Relaxed structures: HfN

One point defect at a time was put into HfN: N vacancy; Hf vacancy. The perfect cell has 36 atoms. Its lattice was held, and the atoms relaxed.

A neutral Hf vacancy in HfN (P63/mmc), 36-atom cell, relaxed in PBEsol (VASP):
{"group": "R3m", "cell": {"a": 9.359, "c": 16.137}, "sites": [["Hf", "3a", 0, 0, 0.3599], ["Hf", "3a", 0, 0, 0.6952], ["Hf", "9b", 0.1084, 0.2168, 0.8644], ["Hf", "9b", 0.1087, 0.2174, 0.1922], ["Hf", "9b", 0.1098, 0.2196, 0.5264], ["Hf", "18c", 0.007, 0.3358, 0.6948], ["N", "9b", 0.2168, 0.4336, 0.6089], ["N", "9b", 0.217, 0.4339, 0.7808], ["N", "9b", 0.2204, 0.4407, 0.9457], ["N", "9b", 0.2206, 0.4412, 0.1099], ["N", "9b", 0.2214, 0.4429, 0.444], ["N", "9b", 0.2219, 0.4438, 0.2771]]}
